Relaxed structures: Cs2BaI4

Films of Cs2BaI4 with (010) faces were cut to different thicknesses. Each has the bulk's composition, and bare surfaces. Indices refer to the conventional cell of the ordered crystal (C2/m). The in-plane lattice was held at the bulk's, and all atoms relaxed.

Cs2BaI4 (C2/m), relaxed in PBEsol:
{"group": "C2/m", "cell": {"a": 14.856, "b": 5.073, "c": 10.288, "beta": 115.33}, "sites": [["Ba", "2a", 0, 0, 0], ["Cs", "4i", 0.152, 0.5, 0.67], ["I", "4i", 0.0658, 0, 0.3566], ["I", "4i", 0.166, 0.5, 0.0641]]}

The (010) surface of Cs2BaI4 (C2/m), 5.1 Å film, relaxed in r2SCAN:
14
Lattice="14.2903 0.1464 0 -2.8616 10.1265 0 0 0 15.5417" pbc="T T F"
I 2.577 2.006 5.18
I 8.852 8.267 5.18
Ba 0 0 5.765
I 12.562 2.458 7.45
Cs 1.255 4.779 7.456
Cs 10.173 5.494 7.456
I -1.133 7.815 7.45
Cs 4.459 0.357 8.086
I 7.443 2.825 8.091
I 3.986 7.448 8.091
Cs 6.97 9.916 8.086
Ba 5.714 5.136 9.777
I 3.138 3.13 10.361
I 8.291 7.143 10.361

The (010) surface of Cs2BaI4 (C2/m), 5.1 Å film, relaxed in PBEsol:
14
Lattice="13.9923 0.0102 0 -2.8958 9.8722 0 0 0 15.5417" pbc="T T F"
I 2.556 1.969 5.216
I 8.541 7.913 5.216
Ba 0 0 5.749
I 12.268 2.294 7.376
I -1.171 7.589 7.376
Cs 1.201 4.633 7.464
Cs 9.896 5.25 7.464
Cs 4.347 0.308 8.078
Cs 6.749 9.574 8.078
I 7.273 2.658 8.165
I 3.824 7.225 8.165
Ba 5.548 4.941 9.793
I 2.993 2.972 10.326
I 8.104 6.91 10.326

The (010) surface of Cs2BaI4 (C2/m), 5.1 Å film, relaxed in HSE06:
14
Lattice="14.5931 0.4867 0 -2.6818 10.1917 0 0 0 15.5417" pbc="T T F"
I 2.492 2.022 5.214
I 9.419 8.656 5.214
Ba 0 0 5.997
Cs 1.352 4.846 7.534
Cs 10.56 5.832 7.534
I 12.87 2.771 7.689
I -0.959 7.908 7.689
I 7.679 3.055 7.853
I 4.233 7.623 7.853
Cs 4.604 0.493 8.008
Cs 7.307 10.185 8.008
Ba 5.956 5.339 9.544
I 3.464 3.317 10.328
I 8.448 7.362 10.328

The (010) surface of Cs2BaI4 (C2/m), 7.6 Å film, relaxed in r2SCAN:
21
Lattice="14.2903 0.1464 0 -2.8616 10.1265 0 0 0 18.0834" pbc="T T F"
I 8.108 2.89 6.119
I 3.321 7.382 6.119
I 2.096 1.056 6.523
I 9.333 9.217 6.523
Ba 5.714 5.136 6.573
Cs 0.848 4.553 6.679
Cs 10.581 5.72 6.679
Ba 0 0 9.042
Cs 9.615 0.455 9.042
I 12.446 3.149 9.042
I 3.924 3.79 9.042
I 7.504 6.483 9.042
I -1.017 7.123 9.042
Cs 1.814 9.818 9.042
Cs 0.848 4.553 11.405
Cs 10.581 5.72 11.405
Ba 5.714 5.136 11.511
I 2.096 1.056 11.561
I 9.333 9.217 11.561
I 8.108 2.89 11.964
I 3.321 7.382 11.964

The (010) surface of Cs2BaI4 (C2/m), 7.6 Å film, relaxed in PBEsol:
21
Lattice="13.9923 0.0102 0 -2.8958 9.8722 0 0 0 18.0834" pbc="T T F"
I 7.895 2.71 6.139
I 3.202 7.173 6.139
I 2.075 1.013 6.562
Ba 5.548 4.941 6.6
I 9.022 8.869 6.562
Cs 0.783 4.421 6.699
Cs 10.314 5.461 6.699
Ba 0 0 9.042
Cs 9.403 0.34 9.042
I 12.158 2.951 9.042
I 3.752 3.685 9.042
I 7.344 6.197 9.042
I -1.062 6.931 9.042
Cs 1.694 9.542 9.042
Cs 0.783 4.421 11.384
Cs 10.314 5.461 11.384
I 2.075 1.013 11.522
Ba 5.548 4.941 11.483
I 9.022 8.869 11.522
I 7.895 2.71 11.944
I 3.202 7.173 11.944

The (010) surface of Cs2BaI4 (C2/m), 7.6 Å film, relaxed in HSE06:
21
Lattice="14.5931 0.4867 0 -2.6818 10.1917 0 0 0 18.0834" pbc="T T F"
I 8.521 3.394 5.94
I 3.391 7.284 5.94
I 2.173 0.99 6.588
Ba 5.956 5.339 6.623
I 9.739 9.689 6.588
Cs 1 4.471 6.672
Cs 10.911 6.207 6.672
Ba 0 0 9.042
Cs 9.933 1.036 9.042
I 12.839 3.558 9.042
I 4.299 3.743 9.042
I 7.612 6.936 9.042
I -0.928 7.12 9.042
Cs 1.978 9.642 9.042
Cs 1 4.471 11.412
Cs 10.911 6.207 11.412
I 2.173 0.99 11.496
Ba 5.956 5.339 11.461
I 9.739 9.689 11.496
I 8.521 3.394 12.144
I 3.391 7.284 12.144

The (010) surface of Cs2BaI4 (C2/m), 10.2 Å film, relaxed in r2SCAN:
28
Lattice="14.2903 0.1464 0 -2.8616 10.1265 0 0 0 20.625" pbc="T T F"
I 2.238 1.519 6.294
I 9.19 8.754 6.294
I 7.682 2.532 6.414
I 3.747 7.741 6.414
Cs 0.984 5.008 6.934
Cs 10.444 5.265 6.934
Ba 5.714 5.136 7.05
Ba 0 0 8.363
Cs 4.965 0.338 8.695
Cs 6.464 9.935 8.695
I 12.612 3.075 9.061
I -1.183 7.198 9.061
I 3.722 4.171 9.493
I 7.707 6.102 9.493
I 1.993 0.966 11.132
I 9.436 9.307 11.132
I 7.393 2.208 11.564
I 4.036 8.065 11.564
Cs 0.749 4.798 11.93
Cs 10.679 5.474 11.93
Ba 5.714 5.136 12.262
Ba 0 0 13.575
Cs 4.73 0.128 13.691
Cs 6.699 10.145 13.691
I 12.323 2.751 14.212
I -0.894 7.522 14.212
I 3.476 3.617 14.331
I 7.953 6.656 14.331

The (010) surface of Cs2BaI4 (C2/m), 10.2 Å film, relaxed in PBEsol:
28
Lattice="13.9923 0.0102 0 -2.8958 9.8722 0 0 0 20.625" pbc="T T F"
I 2.234 1.533 6.364
I 8.863 8.35 6.364
I 7.476 2.351 6.485
I 3.62 7.531 6.485
Cs 0.928 4.906 7.026
Cs 10.169 4.976 7.026
Ba 5.548 4.941 7.09
Ba 0 0 8.36
Cs 4.858 0.293 8.725
Cs 6.238 9.589 8.725
I 12.346 2.875 9.1
I -1.249 7.007 9.1
I 3.603 4.037 9.531
I 7.493 5.846 9.531
I 1.945 0.905 11.094
I 9.151 8.978 11.094
I 7.195 2.076 11.525
I 3.902 7.806 11.525
Cs 0.69 4.648 11.9
Cs 10.406 5.235 11.9
Ba 5.548 4.941 12.265
Ba 0 0 13.535
Cs 4.62 0.035 13.599
Cs 6.476 9.847 13.599
I 12.064 2.6 14.14
I -0.968 7.282 14.14
I 3.314 3.409 14.261
I 7.782 6.474 14.261

The (010) surface of Cs2BaI4 (C2/m), 10.2 Å film, relaxed in HSE06:
28
Lattice="14.5931 0.4867 0 -2.6818 10.1917 0 0 0 20.625" pbc="T T F"
I 2.241 1.523 6.317
I 9.67 9.155 6.317
I 7.951 2.834 6.376
I 3.96 7.845 6.376
Cs 1.151 5.062 6.984
Cs 10.761 5.616 6.984
Ba 5.956 5.339 7.188
Ba 0 0 8.342
Cs 5.06 0.465 8.62
Cs 6.851 10.214 8.62
I 13.014 3.46 9.063
I -1.103 7.218 9.063
I 3.917 4.294 9.544
I 7.994 6.384 9.544
I 2.038 1.045 11.081
I 9.873 9.634 11.081
I 7.534 2.366 11.563
I 4.377 8.313 11.563
Cs 0.896 4.875 12.005
Cs 11.016 5.804 12.005
Ba 5.956 5.339 12.283
Ba 0 0 13.437
Cs 4.805 0.277 13.641
Cs 7.106 10.402 13.641
I 12.598 2.992 14.249
I -0.686 7.686 14.249
I 3.715 3.816 14.308
I 8.197 6.862 14.308

The (010) surface of Cs2BaI4 (C2/m), 12.7 Å film, relaxed in r2SCAN:
35
Lattice="14.2903 0.1464 0 -2.8616 10.1265 0 0 0 23.1667" pbc="T T F"
I 7.928 2.732 6.182
I 3.501 7.541 6.182
I 2.07 1.207 6.395
I 9.359 9.066 6.395
Cs 0.868 4.754 6.68
Ba 5.714 5.136 6.726
Cs 10.561 5.519 6.68
Ba 0 0 8.811
Cs 9.512 0.176 8.832
Cs 1.917 10.097 8.832
I 12.48 3.102 8.988
I -1.051 7.171 8.988
I 3.723 3.909 9.106
I 7.705 6.363 9.106
I 2.006 0.913 11.583
I 7.626 2.295 11.583
Cs 0.786 4.783 11.583
Ba 5.714 5.136 11.583
Cs 10.642 5.489 11.583
I 3.803 7.978 11.583
I 9.423 9.36 11.583
I 3.723 3.909 14.061
I 7.705 6.363 14.061
I 12.48 3.102 14.179
I -1.051 7.171 14.179
Cs 9.512 0.176 14.335
Cs 1.917 10.097 14.335
Ba 0 0 14.356
Ba 5.714 5.136 16.441
Cs 0.868 4.754 16.487
Cs 10.561 5.519 16.487
I 2.07 1.207 16.772
I 9.359 9.066 16.772
I 7.928 2.732 16.984
I 3.501 7.541 16.984

The (010) surface of Cs2BaI4 (C2/m), 12.7 Å film, relaxed in PBEsol:
35
Lattice="13.9923 0.0102 0 -2.8958 9.8722 0 0 0 23.1667" pbc="T T F"
I 7.731 2.565 6.261
I 3.365 7.317 6.261
I 2.039 1.155 6.458
I 9.057 8.728 6.458
Cs 0.803 4.609 6.754
Ba 5.548 4.941 6.792
Cs 10.293 5.274 6.754
Ba 0 0 8.854
Cs 9.32 0.096 8.868
Cs 1.777 9.787 8.868
I 12.19 2.906 9.032
I -1.094 6.976 9.032
I 3.583 3.752 9.14
I 7.514 6.131 9.14
I 1.975 0.864 11.583
I 7.464 2.162 11.583
Cs 0.738 4.668 11.583
Ba 5.548 4.941 11.583
Cs 10.358 5.214 11.583
I 3.632 7.72 11.583
I 9.121 9.019 11.583
I 3.583 3.752 14.027
I 7.514 6.131 14.027
I 12.19 2.906 14.135
I -1.094 6.976 14.135
Ba 0 0 14.312
Cs 9.32 0.096 14.299
Cs 1.777 9.787 14.299
Cs 0.803 4.609 16.413
Ba 5.548 4.941 16.374
Cs 10.293 5.274 16.413
I 2.039 1.155 16.709
I 9.057 8.728 16.709
I 7.731 2.565 16.906
I 3.365 7.317 16.906
